Relaxed structures: SrS2

Films of SrS2 with (010) faces were cut to different thicknesses. Each has the bulk's composition, and bare surfaces. The in-plane lattice was held at the bulk's, and all atoms relaxed.

SrS2 (C2/c), relaxed in HSE06:
{"group": "C2/c", "cell": {"a": 9.056, "b": 4.561, "c": 8.492, "beta": 118.47}, "sites": [["S", "8f", 0.1603, 0.3635, 0.5225], ["Sr", "4e", 0, 0.1368, 0.75]]}

SrS2 (C2/c), relaxed in r2SCAN+rVV10:
{"group": "C2/c", "cell": {"a": 9.045, "b": 4.528, "c": 8.411, "beta": 118.46}, "sites": [["S", "8f", 0.1606, 0.3641, 0.5247], ["Sr", "4e", 0, 0.1358, 0.75]]}

The (010) surface of SrS2 (C2/c), 4.5 Å film, relaxed in HSE06:
12
Lattice="8.4931 -0.0509 0 -4.2727 7.9846 0 0 0 16.3067" pbc="T T F"
S 6.635 2.754 6.431
S 1.832 5.154 6.431
Sr 2.123 -0.013 7.236
S -0.528 1.378 7.206
S 0.502 6.582 7.206
Sr 4.233 3.954 7.968
Sr -0.013 3.98 8.339
Sr 6.37 -0.038 9.071
S 3.718 1.352 9.101
S 4.749 6.556 9.101
S 2.389 2.78 9.876
S -2.415 5.179 9.876

The (010) surface of SrS2 (C2/c), 4.5 Å film, relaxed in PBEsol:
12
Lattice="8.3683 0.0012 0 -4.1617 7.8292 0 0 0 16.3067" pbc="T T F"
S 6.523 2.76 6.448
S 1.868 5.071 6.448
S -0.494 1.323 7.17
S 0.517 6.507 7.17
Sr 2.092 0 7.268
Sr 4.195 3.915 7.982
Sr 0.011 3.915 8.324
Sr 6.276 0.001 9.039
S 3.69 1.324 9.137
S 4.701 6.507 9.137
S 2.339 2.76 9.858
S -2.317 5.07 9.858

The (010) surface of SrS2 (C2/c), 4.5 Å film, relaxed in r2SCAN:
12
Lattice="8.4749 -0.0663 0 -4.2779 8.012 0 0 0 16.3067" pbc="T T F"
S 6.587 2.733 6.446
S 1.848 5.18 6.446
S -0.504 1.379 7.153
S 0.463 6.599 7.153
Sr 2.119 -0.017 7.29
Sr 4.217 3.956 7.976
Sr -0.02 3.989 8.331
Sr 6.356 -0.05 9.017
S 3.734 1.346 9.153
S 4.701 6.566 9.153
S 2.349 2.766 9.861
S -2.39 5.213 9.861

The (010) surface of SrS2 (C2/c), 4.5 Å film, relaxed in r2SCAN+rVV10:
12
Lattice="8.4109 -0.0677 0 -4.2471 7.9867 0 0 0 16.3067" pbc="T T F"
S 6.527 2.728 6.437
S 1.842 5.158 6.437
Sr 2.103 -0.017 7.241
S -0.518 1.37 7.168
S 0.477 6.583 7.168
Sr 4.185 3.943 7.972
Sr -0.021 3.976 8.334
Sr 6.308 -0.051 9.066
S 3.687 1.336 9.139
S 4.682 6.549 9.139
S 2.322 2.761 9.87
S -2.364 5.192 9.87

The (010) surface of SrS2 (C2/c), 6.7 Å film, relaxed in HSE06:
18
Lattice="8.4931 -0.0509 0 -4.2727 7.9846 0 0 0 18.5539" pbc="T T F"
S 6.794 2.832 6.586
S 1.673 5.077 6.586
Sr 2.123 -0.013 6.709
S -0.457 1.407 7.438
S 0.431 6.552 7.438
Sr 4.233 3.954 7.666
S 3.725 1.275 8.694
S 4.742 6.634 8.694
Sr -0.013 3.98 8.854
Sr 6.37 -0.038 9.7
S 2.632 2.667 9.86
S -2.658 5.292 9.86
Sr 2.123 -0.013 10.887
S 6.814 2.534 11.116
S 1.653 5.374 11.116
Sr 4.233 3.954 11.845
S -0.437 1.11 11.968
S 0.411 6.849 11.968

The (010) surface of SrS2 (C2/c), 6.7 Å film, relaxed in PBEsol:
18
Lattice="8.3683 0.0012 0 -4.1617 7.8292 0 0 0 18.5539" pbc="T T F"
S 6.711 2.803 6.611
S 1.679 5.028 6.611
Sr 2.092 0 6.708
S -0.404 1.355 7.499
S 0.427 6.475 7.499
Sr 4.195 3.915 7.719
S 3.702 1.246 8.679
S 4.689 6.585 8.679
Sr 0.011 3.915 8.864
Sr 6.276 0.001 9.69
S 2.585 2.67 9.875
S -2.563 5.16 9.875
Sr 2.092 0 10.835
S 6.692 2.561 11.055
S 1.699 5.27 11.055
Sr 4.195 3.915 11.846
S -0.424 1.113 11.943
S 0.446 6.717 11.943

The (010) surface of SrS2 (C2/c), 6.7 Å film, relaxed in r2SCAN:
18
Lattice="8.4749 -0.0663 0 -4.2779 8.012 0 0 0 18.5539" pbc="T T F"
S 6.767 2.819 6.597
S 1.668 5.094 6.597
Sr 2.119 -0.017 6.694
S -0.439 1.418 7.435
S 0.398 6.561 7.435
Sr 4.217 3.956 7.672
S 3.722 1.267 8.688
S 4.713 6.646 8.688
Sr -0.02 3.989 8.877
Sr 6.356 -0.05 9.676
S 2.614 2.673 9.866
S -2.655 5.306 9.866
Sr 2.119 -0.017 10.882
S 6.775 2.522 11.119
S 1.66 5.39 11.119
Sr 4.217 3.956 11.86
S -0.431 1.121 11.957
S 0.39 6.858 11.957

The (010) surface of SrS2 (C2/c), 6.7 Å film, relaxed in r2SCAN+rVV10:
18
Lattice="8.4109 -0.0677 0 -4.2471 7.9867 0 0 0 18.5539" pbc="T T F"
S 6.712 2.806 6.596
S 1.657 5.079 6.596
Sr 2.103 -0.017 6.687
S -0.434 1.409 7.443
S 0.393 6.544 7.443
Sr 4.185 3.943 7.677
S 3.697 1.259 8.688
S 4.672 6.626 8.688
Sr -0.021 3.976 8.878
Sr 6.308 -0.051 9.675
S 2.59 2.666 9.866
S -2.632 5.287 9.866
Sr 2.103 -0.017 10.877
S 6.722 2.517 11.11
S 1.647 5.368 11.11
Sr 4.185 3.943 11.867
S -0.425 1.119 11.958
S 0.383 6.833 11.958

The (010) surface of SrS2 (C2/c), 9.0 Å film, relaxed in HSE06:
24
Lattice="8.4931 -0.0509 0 -4.2727 7.9846 0 0 0 20.8012" pbc="T T F"
S 6.663 2.793 6.522
S 1.804 5.116 6.522
Sr 2.123 -0.013 6.768
S -0.509 1.385 7.273
S 0.483 6.575 7.273
Sr 4.233 3.954 7.912
Sr -0.013 3.98 8.56
S 3.636 1.224 8.824
S 4.831 6.684 8.824
Sr 6.37 -0.038 9.384
S 2.516 2.626 9.932
S -2.542 5.333 9.932
S 6.763 2.6 10.869
S 1.704 5.308 10.869
Sr 2.123 -0.013 11.417
S -0.611 1.249 11.977
S 0.585 6.71 11.977
Sr 4.233 3.954 12.241
Sr -0.013 3.98 12.889
S 3.737 1.359 13.528
S 4.73 6.549 13.528
Sr 6.37 -0.038 14.033
S 2.417 2.818 14.279
S -2.443 5.141 14.279

The (010) surface of SrS2 (C2/c), 9.0 Å film, relaxed in PBEsol:
24
Lattice="8.3683 0.0012 0 -4.1617 7.8292 0 0 0 20.8012" pbc="T T F"
S 6.554 2.763 6.587
S 1.837 5.068 6.587
Sr 2.092 0 6.795
S -0.461 1.328 7.328
S 0.483 6.502 7.328
Sr 4.195 3.915 7.991
Sr 0.011 3.915 8.59
S 3.586 1.202 8.859
S 4.805 6.629 8.859
Sr 6.276 0.001 9.426
S 2.449 2.626 9.978
S -2.427 5.203 9.978
S 6.633 2.627 10.823
S 1.758 5.204 10.823
Sr 2.092 0 11.376
S -0.598 1.202 11.942
S 0.62 6.628 11.942
Sr 4.195 3.915 12.211
Sr 0.011 3.915 12.81
S 3.723 1.329 13.473
S 4.667 6.502 13.473
Sr 6.276 0.001 14.006
S 2.37 2.762 14.214
S -2.347 5.068 14.214

The (010) surface of SrS2 (C2/c), 9.0 Å film, relaxed in r2SCAN:
24
Lattice="8.4749 -0.0663 0 -4.2779 8.012 0 0 0 20.8012" pbc="T T F"
S 6.624 2.769 6.542
S 1.81 5.143 6.542
Sr 2.119 -0.017 6.762
S -0.492 1.388 7.263
S 0.451 6.59 7.263
Sr 4.217 3.956 7.929
Sr -0.02 3.989 8.574
S 3.622 1.215 8.841
S 4.812 6.698 8.841
Sr 6.356 -0.05 9.382
S 2.489 2.628 9.948
S -2.529 5.351 9.948
S 6.726 2.595 10.853
S 1.708 5.318 10.853
Sr 2.119 -0.017 11.42
S -0.615 1.248 11.96
S 0.575 6.731 11.96
Sr 4.217 3.956 12.227
Sr -0.02 3.989 12.872
S 3.746 1.355 13.538
S 4.689 6.557 13.538
Sr 6.356 -0.05 14.039
S 2.387 2.802 14.259
S -2.427 5.176 14.259

The (010) surface of SrS2 (C2/c), 9.0 Å film, relaxed in r2SCAN+rVV10:
24
Lattice="8.4109 -0.0677 0 -4.2471 7.9867 0 0 0 20.8012" pbc="T T F"
S 6.562 2.754 6.552
S 1.807 5.131 6.552
Sr 2.103 -0.017 6.759
S -0.486 1.379 7.273
S 0.445 6.573 7.273
Sr 4.185 3.943 7.946
Sr -0.021 3.976 8.581
S 3.589 1.205 8.853
S 4.78 6.681 8.853
Sr 6.308 -0.051 9.396
S 2.455 2.621 9.956
S -2.496 5.332 9.956
S 6.66 2.588 10.845
S 1.709 5.298 10.845
Sr 2.103 -0.017 11.406
S -0.616 1.238 11.948
S 0.575 6.715 11.948
Sr 4.185 3.943 12.221
Sr -0.021 3.976 12.855
S 3.719 1.346 13.528
S 4.65 6.54 13.528
Sr 6.308 -0.051 14.042
S 2.357 2.788 14.249
S -2.399 5.165 14.249

The (010) surface of SrS2 (C2/c), 11.2 Å film, relaxed in HSE06:
30
Lattice="8.4931 -0.0509 0 -4.2727 7.9846 0 0 0 23.0484" pbc="T T F"
S 6.725 2.783 6.488
S 1.742 5.125 6.488
Sr 2.123 -0.013 6.723
S -0.525 1.367 7.354
S 0.499 6.592 7.354
Sr 4.233 3.954 7.716
Sr -0.013 3.98 8.612
S 3.71 1.25 8.719
S 4.757 6.658 8.719
Sr 6.37 -0.038 9.598
S 2.565 2.661 9.799
S -2.591 5.298 9.799
S 6.851 2.65 10.991
S 1.616 5.258 10.991
Sr 2.123 -0.013 11.057
Sr 4.233 3.954 11.991
S -0.495 1.291 12.058
S 0.468 6.668 12.058
S 3.792 1.281 13.25
S 4.675 6.628 13.25
Sr -0.013 3.98 13.451
S 2.647 2.691 14.33
S -2.673 5.268 14.33
Sr 6.37 -0.038 14.436
Sr 2.123 -0.013 15.332
S 6.881 2.575 15.694
S 1.585 5.334 15.694
Sr 4.233 3.954 16.325
S -0.368 1.158 16.56
S 0.342 6.801 16.56

The (010) surface of SrS2 (C2/c), 11.2 Å film, relaxed in PBEsol:
30
Lattice="8.3683 0.0012 0 -4.1617 7.8292 0 0 0 23.0484" pbc="T T F"
S 6.632 2.745 6.554
S 1.758 5.086 6.554
Sr 2.092 0 6.768
S -0.477 1.304 7.448
S 0.499 6.526 7.448
Sr 4.195 3.915 7.793
Sr 0.011 3.915 8.651
S 3.682 1.237 8.75
S 4.709 6.594 8.75
Sr 6.276 0.001 9.666
S 2.507 2.659 9.849
S -2.485 5.171 9.849
Sr 2.092 0 11.042
S 6.746 2.663 10.977
S 1.645 5.168 10.977
Sr 4.195 3.915 12.006
S -0.459 1.253 12.072
S 0.481 6.577 12.072
S 3.78 1.257 13.199
S 4.611 6.574 13.199
Sr 0.011 3.915 13.382
S 2.605 2.679 14.298
S -2.583 5.151 14.298
Sr 6.276 0.001 14.397
Sr 2.092 0 15.255
S 6.764 2.612 15.6
S 1.626 5.219 15.6
Sr 4.195 3.915 16.281
S -0.345 1.171 16.495
S 0.367 6.659 16.495

The (010) surface of SrS2 (C2/c), 11.2 Å film, relaxed in r2SCAN:
30
Lattice="8.4749 -0.0663 0 -4.2779 8.012 0 0 0 23.0484" pbc="T T F"
S 6.692 2.764 6.497
S 1.742 5.148 6.497
Sr 2.119 -0.017 6.716
S -0.513 1.37 7.35
S 0.472 6.609 7.35
Sr 4.217 3.956 7.72
Sr -0.02 3.989 8.622
S 3.705 1.246 8.726
S 4.729 6.667 8.726
Sr 6.356 -0.05 9.603
S 2.539 2.663 9.804
S -2.58 5.316 9.804
S 6.825 2.644 10.991
S 1.61 5.268 10.991
Sr 2.119 -0.017 11.056
Sr 4.217 3.956 11.992
S -0.489 1.296 12.058
S 0.449 6.683 12.058
S 3.797 1.277 13.244
S 4.638 6.636 13.244
Sr -0.02 3.989 13.445
S 2.631 2.694 14.323
S -2.671 5.285 14.323
Sr 6.356 -0.05 14.426
Sr 2.119 -0.017 15.328
S 6.849 2.57 15.698
S 1.586 5.342 15.698
Sr 4.217 3.956 16.332
S -0.356 1.175 16.552
S 0.316 6.803 16.552

The (010) surface of SrS2 (C2/c), 11.2 Å film, relaxed in r2SCAN+rVV10:
30
Lattice="8.4109 -0.0677 0 -4.2471 7.9867 0 0 0 23.0484" pbc="T T F"
S 6.634 2.747 6.511
S 1.736 5.138 6.511
Sr 2.103 -0.017 6.724
S -0.509 1.358 7.372
S 0.467 6.594 7.372
Sr 4.185 3.943 7.74
Sr -0.021 3.976 8.633
S 3.679 1.24 8.743
S 4.69 6.645 8.743
Sr 6.308 -0.051 9.626
S 2.507 2.656 9.819
S -2.549 5.297 9.819
S 6.77 2.637 10.99
S 1.599 5.248 10.99
Sr 2.103 -0.017 11.057
Sr 4.185 3.943 11.991
S -0.483 1.288 12.058
S 0.441 6.665 12.058
S 3.78 1.27 13.229
S 4.589 6.615 13.229
Sr -0.021 3.976 13.422
S 2.608 2.686 14.306
S -2.65 5.267 14.306
Sr 6.308 -0.051 14.415
Sr 2.103 -0.017 15.308
S 6.797 2.567 15.677
S 1.573 5.318 15.677
Sr 4.185 3.943 16.325
S -0.346 1.178 16.538
S 0.305 6.775 16.538
